Relaxed structures: Cd2Hg2SeTe3

In Cd2Hg2SeTe3, one Cd atom in 8 (next to 1 Se and 3 Te) was replaced by Mn or Ag. All runs used one cell of 32 atoms, in which the atoms and the lattice relaxed.

Cd2Hg2SeTe3 (Pm), relaxed in r2SCAN:
{"group": "Pm", "cell": {"a": 7.901, "b": 4.583, "c": 7.925, "beta": 109.39}, "sites": [["Cd", "1a", 0.4959, 0, 0.4981], ["Cd", "1b", 0.5175, 0.5, 0.0083], ["Hg", "1a", 0.9922, 0, 0.0054], ["Hg", "1b", 0.9942, 0.5, 0.4872], ["Se", "1b", 0.8767, 0.5, 0.1247], ["Te", "1a", 0.3752, 0, 0.1234], ["Te", "1a", 0.8733, 0, 0.6244], ["Te", "1b", 0.375, 0.5, 0.6285]]}

Mn substituting for Cd (next to 1 Se and 3 Te) in Cd2Hg2SeTe3 (Pm), 1 in 8, spin-polarized, relaxed in r2SCAN:
32
Lattice="0 -9.1487 0 5.2798 -4.5743 7.4386 -10.5306 0 7.418" pbc="T T T"
Hg -0.065 -9.146 0.079
Hg -0.065 -4.577 0.079
Se -1.309 -6.861 0.998
Mn -1.333 -6.861 3.54
Cd -1.345 -2.287 3.598
Cd -5.235 -9.139 3.746
Cd -5.235 -4.584 3.746
Cd 2.623 -9.127 3.764
Cd 2.623 -4.596 3.764
Te -2.566 -9.077 4.603
Te 1.196 -6.861 4.616
Te -2.566 -4.646 4.603
Te 1.298 -2.287 4.656
Hg 1.42 -11.436 7.488
Hg -2.684 -9.139 7.462
Hg -6.493 -6.861 7.463
Hg 1.403 -6.861 7.457
Hg -2.684 -4.584 7.462
Hg -6.489 -2.287 7.467
Se -3.934 -6.861 8.346
Se -3.923 -2.287 8.323
Te -7.892 -9.149 8.37
Te 0.012 -9.148 8.374
Se 3.957 -6.861 8.354
Te -7.892 -4.574 8.37
Te 0.012 -4.575 8.374
Cd -3.973 -11.436 11.001
Cd -3.946 -6.861 11.026
Te -1.337 -11.436 12.069
Te -5.253 -9.146 12.08
Te -1.303 -6.861 12.072
Te -5.253 -4.577 12.08

Mn substituting for Cd (next to 1 Se and 3 Te) in Cd2Hg2SeTe3 (Pm), 1 in 8, spin-polarized, relaxed in PBEsol:
32
Lattice="0 -9.0514 0 5.2201 -4.5257 7.3642 -10.413 0 7.345" pbc="T T T"
Hg -0.07 -9.046 0.084
Hg -0.07 -4.531 0.084
Se -1.294 -6.789 1.011
Mn -1.32 -6.789 3.494
Cd -1.334 -2.263 3.565
Cd -5.164 -9.037 3.711
Cd 2.587 -9.022 3.728
Cd 2.587 -4.555 3.728
Cd -5.164 -4.54 3.711
Te -2.514 -8.954 4.549
Te -2.514 -4.623 4.549
Te 1.144 -6.789 4.561
Te -6.499 -2.263 4.587
Te 1.283 -2.263 4.613
Hg 1.407 -11.314 7.418
Hg -2.656 -9.042 7.384
Hg -6.422 -6.789 7.388
Hg 1.383 -6.789 7.376
Hg -2.656 -4.535 7.384
Hg -6.423 -2.263 7.392
Se -3.878 -2.263 8.231
Te -7.805 -9.05 8.292
Te 0.012 -9.051 8.293
Se -3.889 -6.789 8.26
Se 3.909 -6.789 8.268
Te -7.805 -4.527 8.292
Te 0.012 -4.526 8.293
Cd -3.935 -11.314 10.888
Cd -3.896 -6.789 10.918
Te -1.325 -11.314 11.948
Te -5.197 -9.047 11.964
Te -5.197 -4.53 11.964

Ag substituting for Cd (next to 1 Se and 3 Te) in Cd2Hg2SeTe3 (Pm), 1 in 8, relaxed in r2SCAN:
32
Lattice="0 -9.073 0 5.2772 -4.5365 7.4668 -10.5579 0 7.4693" pbc="T T T"
Se -1.292 -2.268 0.936
Se -1.347 -6.805 0.96
Ag -1.34 -6.805 3.593
Cd -1.357 -2.268 3.611
Cd -5.247 -9.074 3.767
Cd 2.637 -9.044 3.776
Cd 2.637 -4.566 3.776
Cd -5.247 -4.536 3.767
Te -2.606 -9.027 4.655
Te 1.223 -6.805 4.664
Te -2.606 -4.582 4.655
Te -6.623 -2.268 4.691
Te 1.281 -2.268 4.667
Hg 5.18 -13.552 7.527
Hg 1.409 -11.341 7.503
Hg -2.691 -9.095 7.467
Hg 5.18 -9.13 7.527
Hg -6.486 -6.805 7.525
Hg 1.459 -6.805 7.452
Hg -2.691 -4.515 7.467
Hg -6.521 -2.268 7.53
Te -7.94 -9.064 8.429
Te -0.001 -9.059 8.422
Se -3.933 -6.805 8.388
Te -0.001 -4.55 8.422
Te -7.94 -4.545 8.429
Se -3.959 -2.268 8.401
Cd -3.979 -11.341 11.074
Cd -3.964 -6.805 11.056
Te -5.269 -9.066 12.142
Te -5.269 -4.543 12.142
Te -1.349 -11.341 12.151

Ag substituting for Cd (next to 1 Se and 3 Te) in Cd2Hg2SeTe3 (Pm), 1 in 8, relaxed in PBEsol:
32
Lattice="0 -9.0066 0 5.2259 -4.5033 7.3934 -10.4254 0 7.3747" pbc="T T T"
Se -1.282 -2.252 0.925
Se -1.327 -6.755 0.967
Ag -1.306 -6.755 3.552
Cd -1.349 -2.252 3.58
Cd -5.17 -9.007 3.714
Cd 2.611 -8.979 3.737
Cd -5.17 -4.503 3.714
Cd 2.611 -4.531 3.737
Te -2.553 -8.947 4.595
Te 1.209 -6.755 4.611
Te -2.553 -4.563 4.595
Te -6.533 -2.252 4.627
Te 1.272 -2.252 4.615
Hg 1.412 -11.258 7.42
Hg -2.66 -9.023 7.387
Hg -6.407 -6.755 7.431
Hg 1.441 -6.755 7.382
Hg -2.66 -4.487 7.387
Hg -6.435 -2.252 7.44
Hg 5.121 -13.463 7.466
Hg 5.121 -9.054 7.466
Te -7.839 -8.998 8.326
Te 0.01 -8.997 8.323
Se -3.879 -6.755 8.288
Te -7.839 -4.511 8.326
Te 0.01 -4.513 8.323
Se -3.9 -2.252 8.298
Cd -3.921 -11.258 10.947
Cd -3.904 -6.755 10.935
Te -1.315 -11.258 12.011
Te -5.191 -9 12.011
Te -5.191 -4.51 12.011
